Relaxed structures: Fe3Ga

In Fe3Ga, every Ga atom was replaced by Ge or Sn. Each began in the structure of Fe3Ga, and the atoms and the lattice relaxed within its symmetry.

Fe3Ga (P63/mmc), spin-polarized, relaxed in PBEsol (VASP):
{"group": "P6_3/mmc", "cell": {"a": 5.096, "c": 4.115}, "sites": [["Fe", "6h", 0.1599, 0.3197, 0.75], ["Ga", "2c", "1/3", "2/3", 0.25]]}

Fe3Ga (P63/mmc), spin-polarized, relaxed in WC (GPAW):
{"group": "P6_3/mmc", "cell": {"a": 5.124, "c": 4.137}, "sites": [["Fe", "6h", 0.1598, 0.3195, 0.75], ["Ga", "2c", "1/3", "2/3", 0.25]]}

Fe3Sn (P63/mmc), spin-polarized, relaxed in WC (GPAW):
{"group": "P6_3/mmc", "cell": {"a": 5.363, "c": 4.273}, "sites": [["Fe", "6h", 0.1527, 0.3054, 0.75], ["Sn", "2c", "1/3", "2/3", 0.25]]}

Fe3Sn (P63/mmc), held on the lattice of Fe3Ga, spin-polarized, relaxed in PBEsol (VASP):
{"group": "P6_3/mmc", "cell": {"a": 5.096, "c": 4.115}, "sites": [["Fe", "6h", 0.1562, 0.3125, 0.75], ["Sn", "2c", "1/3", "2/3", 0.25]]}
